Monoclinic GeInSbTe4 from first principles

This crystal was derived from GeSb2Te4 (R3m) by replacing 50% of the Sb by Bi in an ordered pattern, then replacing Bi by In.

How was it computed?
We optimised the atoms and lattice with plane-wave r2SCAN+rVV10 in VASP, keeping the symmetry. For comparison we relaxed it with rev-vdW-DF2 (VASP).

Computing times, on virtual CPUs of a shared Intel Xeon server
Method | k-points | One run
r2SCAN+rVV10 (VASP) | 7×4×7 | 4 min on 16 CPUs
rev-vdW-DF2 (VASP) | 7×4×7 | 2.9 min on 16 CPUs
HSE06 (VASP) | 4×2×4 | 41 min on 16 CPUs
One run is the wall time to compute the 14-atom cell from scratch, at fixed geometry with those k-points, plus any analysis of its bands, orbitals and charges, which differs between methods.

The density of states is a broadened average over interpolated bands, and can be 20% or more from the value at the Fermi level itself.

What does the calculation predict?
Formation energy (eV/atom): r2SCAN+rVV10 gives −0.190, rev-vdW-DF2 gives −0.156
Volume per atom (Å³): r2SCAN+rVV10 gives 30.81, rev-vdW-DF2 gives 30.93
Density of states within 0.4 eV of E_F (states/eV per atom): r2SCAN+rVV10 gives 0.23, rev-vdW-DF2 gives 0.28

It has no band gap in r2SCAN+rVV10, and the states at the Fermi level are mainly Te p.

What has been measured?
A sample of this composition has been made, with a cell that fits R-3m (Fahrnbauer et al., 2013).

Where are the atoms?
The crystal is monoclinic (Cm). Its primitive cell in fractional coordinates:
a, b, c = 4.206, 7.289, 14.28 Å; α, β, γ = 95.1°, 98.47°, 90°
Ge 0.9939 0.001 0.9877
Ge 0.4945 0.4996 0.9889
In 0.6336 0.8758 0.2672
In 0.7716 0.2558 0.5431
Sb 0.1297 0.3783 0.2595
Sb 0.2722 0.754 0.5445
Te 0.8314 0.9437 0.6628
Te 0.3288 0.4415 0.6576
Te 0.9436 0.3162 0.8872
Te 0.444 0.8152 0.888
Te 0.072 0.6957 0.144
Te 0.5697 0.1846 0.1395
Te 0.1997 0.0687 0.3994
Te 0.7 0.5648 0.4